Relaxed structures: ZrNCl

Sheets with different numbers of (0001) layers were taken from layered ZrNCl, stacked as in the bulk. Each sheet stands free in vacuum, and its atoms and in-plane lattice relaxed.

ZrNCl (R-3m), relaxed in optB88-vdW (CP2K):
{"group": "R-3m", "cell": {"a": 3.629, "c": 27.658}, "sites": [["Cl", "6c", 0, 0, 0.3867], ["N", "6c", 0, 0, 0.1979], ["Zr", "6c", 0, 0, 0.1189]]}

A sheet of ZrNCl (R-3m), 1 layer, relaxed in PBE+D3(BJ) (VASP):
6
Lattice="3.6006 0 0 -1.8003 3.1182 0 0 0 19.2174" pbc="T T F"
Cl 0 2.079 6.488
Zr 0 0 8.296
N 1.8 1.039 8.749
N 0 0 10.468
Zr 1.8 1.039 10.921
Cl 0 2.079 12.73

A sheet of ZrNCl (R-3m), 1 layer, relaxed in optB88-vdW (CP2K):
6
Lattice="3.6259 0 0 -1.8129 3.1401 0 0 0 19.2174" pbc="T T F"
Cl 0 2.093 6.472
Zr 0 0 8.285
N 1.813 1.047 8.746
N 0 0 10.472
Zr 1.813 1.047 10.932
Cl 0 2.093 12.746

A sheet of ZrNCl (R-3m), 2 layers, relaxed in PBE+D3(BJ) (VASP):
12
Lattice="3.6012 0 0 -1.8006 3.1187 0 0 0 28.393" pbc="T T F"
Cl 0 2.079 6.478
Zr 0 0 8.287
N 1.801 1.04 8.739
N 0 0 10.457
Zr 1.801 1.04 10.909
Cl 0 2.079 12.709
Cl 0 0 15.684
Zr 1.801 1.04 17.484
N 0 2.079 17.936
N 1.801 1.04 19.654
Zr 0 2.079 20.106
Cl 0 0 21.915

A sheet of ZrNCl (R-3m), 2 layers, relaxed in optB88-vdW (CP2K):
12
Lattice="3.6272 0 0 -1.8136 3.1412 0 0 0 28.393" pbc="T T F"
Cl 0 2.094 6.453
Zr 0 0 8.267
N 1.814 1.047 8.727
N 0 0 10.452
Zr 1.814 1.047 10.912
Cl 0 2.094 12.723
Cl 0 0 15.67
Zr 1.814 1.047 17.481
N 0 2.094 17.941
N 1.814 1.047 19.666
Zr 0 2.094 20.126
Cl 0 0 21.94
